Relaxed structures: ScPt7

One point defect at a time was put into ScPt7: Sc vacancy; Pt vacancy (next to 10 Pt and 2 Sc); O interstitial. The perfect cell has 32 atoms. Its lattice was held, and the atoms relaxed.

ScPt7 (Fm-3m), relaxed in r2SCAN+D3(BJ):
{"group": "Fm-3m", "cell": {"a": 7.883}, "sites": [["Pt", "4b", 0, 0, 0.5], ["Pt", "24d", 0, 0.25, 0.25], ["Sc", "4a", 0, 0, 0]]}

A neutral Sc vacancy in ScPt7 (Fm-3m), 32-atom cell, relaxed in r2SCAN:
{"group": "Pm-3m", "cell": {"a": 7.922}, "sites": [["Pt", "1b", 0.5, 0.5, 0.5], ["Pt", "3d", 0, 0, 0.5], ["Pt", "12i", 0, 0.2471, 0.2471], ["Pt", "12j", 0.2491, 0.2491, 0.5], ["Sc", "3c", 0, 0.5, 0.5]]}

A neutral Sc vacancy in ScPt7 (Fm-3m), 32-atom cell, relaxed in PBEsol:
{"group": "Pm-3m", "cell": {"a": 7.874}, "sites": [["Pt", "1b", 0.5, 0.5, 0.5], ["Pt", "3d", 0, 0, 0.5], ["Pt", "12i", 0, 0.247, 0.247], ["Pt", "12j", 0.2491, 0.2491, 0.5], ["Sc", "3c", 0, 0.5, 0.5]]}

A neutral Sc vacancy in ScPt7 (Fm-3m), 32-atom cell, relaxed in r2SCAN+D3(BJ):
{"group": "Pm-3m", "cell": {"a": 7.883}, "sites": [["Pt", "1b", 0.5, 0.5, 0.5], ["Pt", "3d", 0, 0, 0.5], ["Pt", "12i", 0, 0.2468, 0.2468], ["Pt", "12j", 0.2491, 0.2491, 0.5], ["Sc", "3c", 0, 0.5, 0.5]]}

A neutral Pt vacancy (next to 10 Pt and 2 Sc) in ScPt7 (Fm-3m), 32-atom cell, relaxed in r2SCAN:
{"group": "Cmmm", "cell": {"a": 11.203, "b": 11.203, "c": 7.922}, "sites": [["Pt", "2a", 0, 0, 0], ["Pt", "2c", 0, 0.5, 0.5], ["Pt", "2d", 0, 0, 0.5], ["Pt", "4e", 0.25, 0.25, 0], ["Pt", "4f", 0.25, 0.25, 0.5], ["Pt", "4g", 0.243, 0.5, 0], ["Pt", "4j", 0, 0.2511, 0.5], ["Pt", "16r", 0.1227, 0.3773, 0.2466], ["Pt", "16r", 0.126, 0.1254, 0.2481], ["Sc", "4h", 0.2494, 0, 0.5], ["Sc", "4i", 0, 0.2607, 0]]}

A neutral Pt vacancy (next to 10 Pt and 2 Sc) in ScPt7 (Fm-3m), 32-atom cell, relaxed in PBEsol:
{"group": "Cmmm", "cell": {"a": 11.135, "b": 11.135, "c": 7.874}, "sites": [["Pt", "2a", 0, 0, 0], ["Pt", "2c", 0, 0.5, 0.5], ["Pt", "2d", 0, 0, 0.5], ["Pt", "4e", 0.25, 0.25, 0], ["Pt", "4f", 0.25, 0.25, 0.5], ["Pt", "4g", 0.2433, 0.5, 0], ["Pt", "4j", 0, 0.2508, 0.5], ["Pt", "16r", 0.123, 0.3771, 0.2473], ["Pt", "16r", 0.1258, 0.1254, 0.2479], ["Sc", "4h", 0.2493, 0, 0.5], ["Sc", "4i", 0, 0.2607, 0]]}

A neutral Pt vacancy (next to 10 Pt and 2 Sc) in ScPt7 (Fm-3m), 32-atom cell, relaxed in r2SCAN+D3(BJ):
{"group": "Cmmm", "cell": {"a": 11.148, "b": 11.148, "c": 7.883}, "sites": [["Pt", "2a", 0, 0, 0], ["Pt", "2c", 0, 0.5, 0.5], ["Pt", "2d", 0, 0, 0.5], ["Pt", "4e", 0.25, 0.25, 0], ["Pt", "4f", 0.25, 0.25, 0.5], ["Pt", "4g", 0.2428, 0.5, 0], ["Pt", "4j", 0, 0.2511, 0.5], ["Pt", "16r", 0.1226, 0.3773, 0.2464], ["Pt", "16r", 0.126, 0.1254, 0.2481], ["Sc", "4h", 0.2494, 0, 0.5], ["Sc", "4i", 0, 0.2607, 0]]}

A neutral O interstitial in ScPt7 (Fm-3m), 32-atom cell, relaxed in r2SCAN:
{"group": "R3m", "cell": {"a": 11.203, "c": 13.721}, "sites": [["O", "3a", 0, 0, 0.3669], ["Pt", "3a", 0, 0, 0.9968], ["Pt", "9b", 0.0017, 0.5008, 0.9959], ["Pt", "9b", 0.0834, 0.1668, 0.1644], ["Pt", "9b", 0.0838, 0.1676, 0.6635], ["Pt", "9b", 0.1665, 0.0833, 0.8279], ["Pt", "9b", 0.1962, 0.0981, 0.3265], ["Pt", "18c", 0.0001, 0.2518, 0.4968], ["Pt", "18c", 0.0904, 0.4187, 0.6631], ["Sc", "3a", 0, 0, 0.5095], ["Sc", "9b", 0.003, 0.5015, 0.4942]]}

A neutral O interstitial in ScPt7 (Fm-3m), 32-atom cell, relaxed in PBEsol:
{"group": "R3m", "cell": {"a": 11.135, "c": 13.637}, "sites": [["O", "3a", 0, 0, 0.3664], ["Pt", "3a", 0, 0, 0.9968], ["Pt", "9b", 0.0015, 0.5007, 0.996], ["Pt", "9b", 0.0834, 0.1667, 0.1644], ["Pt", "9b", 0.0838, 0.1675, 0.6634], ["Pt", "9b", 0.1665, 0.0832, 0.8281], ["Pt", "9b", 0.1957, 0.0978, 0.3263], ["Pt", "18c", 0.0002, 0.2518, 0.4968], ["Pt", "18c", 0.0901, 0.4186, 0.6632], ["Sc", "3a", 0, 0, 0.5093], ["Sc", "9b", 0.0032, 0.5016, 0.4943]]}

A neutral O interstitial in ScPt7 (Fm-3m), 32-atom cell, relaxed in r2SCAN+D3(BJ):
{"group": "R3m", "cell": {"a": 11.148, "c": 13.654}, "sites": [["O", "3a", 0, 0, 0.3671], ["Pt", "3a", 0, 0, 0.9968], ["Pt", "9b", 0.0016, 0.5008, 0.9959], ["Pt", "9b", 0.0834, 0.1667, 0.1644], ["Pt", "9b", 0.0838, 0.1676, 0.6636], ["Pt", "9b", 0.1665, 0.0833, 0.828], ["Pt", "9b", 0.1961, 0.098, 0.3263], ["Pt", "18c", 0.0001, 0.2516, 0.4968], ["Pt", "18c", 0.0903, 0.4186, 0.6632], ["Sc", "3a", 0, 0, 0.5098], ["Sc", "9b", 0.0031, 0.5015, 0.4942]]}
